Crystal record: AgInBi (F-43m)

The starting structure is a calculated one from the Alexandria database (agm001238126).

Method
The geometry is from r2SCAN (our DFT code, 500 eV cutoff) under symmetry constraints. Single-point runs followed with the hybrid HSE06 (our DFT code). Values from PBEsol (our DFT code) follow a separate relaxation.

Computing times, on virtual CPUs of a shared AMD EPYC server
Method | k-points | One run
r2SCAN (our DFT code) | 9×9×9 | 24 s on 1 CPU
r2SCAN (GPAW) | 9×9×9 | not given
PBEsol (our DFT code) | 9×9×9 | 18 s on 1 CPU
r2SCAN-L (VASP) | 9×9×9 | not given
r2SCAN+SOC (our DFT code) | 9×9×9 | 43 s on 1 CPU
HSE06 (our DFT code) | 9×9×9 | 52 s on 6 CPUs
HSE03 (our DFT code) | 9×9×9 | 35 s on 6 CPUs
One run is the wall time to compute the 3-atom cell from scratch, at fixed geometry with those k-points, plus any analysis of its bands, orbitals and charges, which differs between methods.

The Fermi velocity is from interpolated bands, which at times puts it 10 to 20% too low. HSE06 tends to make a metal's bands too wide and its moments too large, so a GGA is often nearer to measurement. The density of states is a broadened average over interpolated bands, and can be 20% or more from the value at the Fermi level itself.

Structure
The crystal is cubic (F-43m). Its primitive cell in JSON:
{"lattice_angstrom": [[0.0, 3.4292, 3.4292], [3.4292, 0.0, 3.4292], [3.4292, 3.4292, 0.0]], "species": ["Ag", "In", "Bi"], "fractional": [[0.0, 0.0, 0.0], [0.75, 0.75, 0.75], [0.25, 0.25, 0.25]]}

Properties
Property | r2SCAN | HSE06 | PBEsol
Formation energy (eV/atom) | 0.061 | n/a | 0.044
Volume per atom (Å³) | 26.88 | n/a | 26.07
Density of states at E_F (states/eV per atom) | 0.57 | 0.53 | 0.60
Highest phonon at Γ (cm⁻¹) | n/a | n/a | 110
Mean Fermi velocity (10⁵ m/s) | 8.4 | 9.2 | 8.2

It has no band gap in r2SCAN. It has none in HSE06 or HSE03 either. With 12×12×12 k-points in place of 9×9×9, r2SCAN gives a density of states at E_F of 0.51 states/eV per atom and a mean Fermi velocity of 9.6 × 10⁵ m/s.

Stability
At 0 K, the machine-learned potential PET-OMAD-S finds no imaginary vibration in a supercell of 24 atoms. In r2SCAN it is unstable against its elements.